Relaxed structures: PbTe

Films of PbTe with (001) faces were cut to different thicknesses. Each has the bulk's composition, and bare surfaces. The in-plane lattice was held at the bulk's, and all atoms relaxed.

The (001) surface of PbTe (Fm-3m), 6.4 Å film, relaxed in PBEsol (Quantum ESPRESSO):
4
Lattice="4.551 0 0 0 4.551 0 0 0 16.2147" pbc="T T F"
Te 2.275 2.275 6.442
Pb 0 0 6.78
Pb 2.275 2.275 9.434
Te 0 0 9.773

The (001) surface of PbTe (Fm-3m), 9.6 Å film, relaxed in PBEsol (Quantum ESPRESSO):
6
Lattice="4.551 0 0 0 4.551 0 0 0 19.4294" pbc="T T F"
Te 2.275 2.275 6.53
Pb 0 0 6.639
Te 0 0 9.715
Pb 2.275 2.275 9.715
Pb 0 0 12.79
Te 2.275 2.275 12.899

The (001) surface of PbTe (Fm-3m), 12.9 Å film, relaxed in PBEsol (Quantum ESPRESSO):
8
Lattice="4.551 0 0 0 4.551 0 0 0 22.6441" pbc="T T F"
Te 2.275 2.275 6.441
Pb 0 0 6.712
Pb 2.275 2.275 9.514
Te 0 0 9.747
Te 2.275 2.275 12.898
Pb 0 0 13.13
Pb 2.275 2.275 15.933
Te 0 0 16.203

The (001) surface of PbTe (Fm-3m), 16.1 Å film, relaxed in PBEsol (Quantum ESPRESSO):
10
Lattice="4.551 0 0 0 4.551 0 0 0 25.8589" pbc="T T F"
Te 2.275 2.275 6.497
Pb 0 0 6.672
Pb 2.275 2.275 9.617
Te 0 0 9.716
Pb 0 0 12.929
Te 2.275 2.275 12.929
Te 0 0 16.143
Pb 2.275 2.275 16.242
Pb 0 0 19.187
Te 2.275 2.275 19.362
